Relaxed structures: Cd2SnO4

Films of Cd2SnO4 with (010) faces were cut to different thicknesses. Each has the bulk's composition, and bare surfaces. The in-plane lattice was held at the bulk's, and all atoms relaxed.

The (010) surface of Cd2SnO4 (Pbam), 9.9 Å film, relaxed in PBEsol (Quantum ESPRESSO):
14
Lattice="3.1991 0 0 0 5.5785 0 0 0 21.7956" pbc="T T F"
O 0 4.505 6.582
Cd 1.6 3.136 6.887
O 1.6 1.223 7.752
Sn 0 0.006 8.313
O 1.6 4.372 9.021
O 0 0.944 10.167
Cd 1.6 2.55 10.317
Cd 1.6 5.339 11.479
O 0 3.734 11.629
O 1.6 1.582 12.775
Sn 0 2.795 13.482
O 1.6 4.012 14.044
Cd 1.6 0.347 14.909
O 0 1.715 15.214
